Tetragonal Ti3GaN from first principles

The starting structure is a calculated one from the Open Quantum Materials Database.

The geometry is from r2SCAN (our DFT code, 500 eV cutoff) under symmetry constraints. Single-point runs followed with the hybrid HSE06 (our DFT code). Values from PBEsol (our DFT code) and the machine-learned potential PET-OMat-S follow a separate relaxation.

Computing times, on virtual CPUs of a shared AMD EPYC server
Method | k-points | One run
r2SCAN (our DFT code) | 6×6×8 | 50 s on 1 CPU
r2SCAN (VASP) | 6×6×8 | not given
PBEsol (our DFT code) | 6×6×8 | 46 s on 1 CPU
r2SCAN+SOC (our DFT code) | 6×6×8 | 60 s on 2 CPUs
HSE06 (our DFT code) | 6×6×8 | 59 s on 6 CPUs
PET-OMat-S | n/a | under 1 s on 1 CPU
One run is the wall time to compute the 10-atom cell from scratch, at fixed geometry with those k-points, plus any analysis of its bands, orbitals and charges, which differs between methods.

HSE06 tends to make a metal's bands too wide and its moments too large, so a GGA is often nearer to measurement. The density of states is a broadened average over interpolated bands, and can be 20% or more from the value at the Fermi level itself.

Tetragonal, P4/mbm (No. 127), with a = 5.650 Å, c = 4.280 Å
N 2b (0, 0, 1/2)
Ti 2a (0, 0, 0), 4h (0.296, 0.204, 1/2)
Ga 2d (0, 1/2, 0)

At 0 K, PBEsol finds no imaginary vibration at the zone centre, though PET-OMat-S finds it unstable, with imaginary vibration in a supercell of 80 atoms (down to 26i cm⁻¹).

Property | Method and value
Formation energy (eV/atom) | r2SCAN gives −1.110, PBEsol gives −1.113, PET-OMat-S gives −1.028
Volume per atom (Å³) | r2SCAN gives 13.66, PBEsol gives 13.38, PET-OMat-S gives 13.86
Bulk modulus (GPa) | PBEsol gives 178, PET-OMat-S gives 157
Density of states at E_F (states/eV per atom) | r2SCAN gives 0.70, HSE06 gives 0.50, PBEsol gives 0.78
Shear modulus (GPa) | PBEsol gives 62, PET-OMat-S gives 59
Debye temperature from elasticity (K) | PBEsol gives 468, PET-OMat-S gives 459
Highest phonon at Γ (cm⁻¹) | PBEsol gives 661, PET-OMat-S gives 627

It has no band gap in r2SCAN, and the states at the Fermi level are mainly Ti d. It has none in HSE06 either.